Relaxed structures: CuRh2Se4

In CuRh2Se4, one Rh atom in 8 was replaced by Ti or Pt. All runs used one cell of 28 atoms, in which the atoms and the lattice relaxed.

Ti substituting for Rh in CuRh2Se4 (I41/amd), 1 in 8, relaxed in r2SCAN (VASP):
28
Lattice="5.0919 0.1311 5.0919 5.2246 0 -5.2246 0.1298 10.3122 0.1298" pbc="T T T"
Se 3.848 1.409 -3.788
Cu 2.818 7.686 -2.409
Se 3.763 3.758 -1.464
Se 1.439 1.409 -1.379
Se 6.498 6.541 -1.359
Se 6.402 1.202 -1.252
Rh 3.913 1.3 -1.314
Rh 6.682 9.031 -1.194
Se 4.179 9.131 -1.048
Cu 5.118 5.104 -0.11
Cu 0.093 0.121 0.091
Rh 9.008 4.012 1.132
Se 9.187 6.517 1.117
Se 3.975 1.202 1.175
Rh 6.46 1.369 1.233
Se 1.186 3.99 1.183
Se 6.53 3.852 1.303
Se 3.868 6.541 1.271
Se 6.524 9.18 1.296
Rh 1.37 6.472 1.367
Se 1.539 8.952 1.536
Rh 4.033 9.031 1.454
Cu 2.56 2.568 2.557
Ti 3.711 6.758 3.708
Rh 6.36 4.012 3.781
Se 3.875 4.086 3.872
Se 3.941 9.193 3.938
Se 6.345 6.517 3.959

Ti substituting for Rh in CuRh2Se4 (I41/amd), 1 in 8, relaxed in PBEsol (VASP):
28
Lattice="5.0255 0.1683 5.0255 5.1972 0 -5.1972 0.167 10.2274 0.167" pbc="T T T"
Se 3.835 1.411 -3.759
Cu 2.853 7.587 -2.347
Se 3.73 3.725 -1.47
Se 1.441 1.411 -1.365
Se 6.363 1.196 -1.256
Rh 3.892 1.289 -1.308
Se 6.441 6.498 -1.344
Rh 6.682 8.956 -1.164
Se 4.195 9.053 -1.005
Cu 5.067 5.065 -0.133
Cu 0.103 0.147 0.1
Rh 8.933 4.029 1.086
Se 9.126 6.508 1.067
Se 3.944 1.196 1.163
Rh 6.405 1.379 1.205
Se 1.18 3.974 1.177
Se 3.856 6.498 1.241
Se 6.478 3.843 1.278
Se 6.507 9.125 1.307
Rh 1.387 6.431 1.384
Rh 4.036 8.956 1.482
Se 1.566 8.884 1.563
Cu 2.545 2.559 2.542
Ti 3.642 6.776 3.639
Rh 6.286 4.029 3.733
Se 3.822 4.118 3.82
Se 6.267 6.508 3.926
Se 3.942 9.171 3.94

Pt substituting for Rh in CuRh2Se4 (I41/amd), 1 in 8, relaxed in r2SCAN (VASP):
{"group": "P2/m", "cell": {"a": 7.327, "b": 7.28, "c": 10.339, "beta": 90.44}, "sites": [["Cu", "2m", 0.2488, 0, 0.1263], ["Cu", "2n", 0.2546, 0.5, 0.3726], ["Pt", "1g", 0.5, 0, 0.5], ["Rh", "1b", 0, 0.5, 0], ["Rh", "1c", 0, 0, 0.5], ["Rh", "1e", 0.5, 0.5, 0], ["Rh", "4o", 0.2476, 0.2499, 0.7524], ["Se", "2m", 0.0163, 0, 0.7407], ["Se", "2m", 0.4788, 0, 0.7426], ["Se", "2n", 0.0168, 0.5, 0.7596], ["Se", "2n", 0.4792, 0.5, 0.7599], ["Se", "4o", 0.2474, 0.2328, 0.5112], ["Se", "4o", 0.2498, 0.2681, 0.9917]]}

Pt substituting for Rh in CuRh2Se4 (I41/amd), 1 in 8, relaxed in PBEsol (VASP):
{"group": "P2/m", "cell": {"a": 7.278, "b": 7.218, "c": 10.261, "beta": 90.54}, "sites": [["Cu", "2m", 0.2489, 0, 0.1265], ["Cu", "2n", 0.2544, 0.5, 0.3728], ["Pt", "1g", 0.5, 0, 0.5], ["Rh", "1b", 0, 0.5, 0], ["Rh", "1c", 0, 0, 0.5], ["Rh", "1e", 0.5, 0.5, 0], ["Rh", "4o", 0.2478, 0.2499, 0.7526], ["Se", "2m", 0.0168, 0, 0.7405], ["Se", "2m", 0.4781, 0, 0.7431], ["Se", "2n", 0.0172, 0.5, 0.76], ["Se", "2n", 0.4791, 0.5, 0.7601], ["Se", "4o", 0.2467, 0.2329, 0.5118], ["Se", "4o", 0.2498, 0.2688, 0.9918]]}
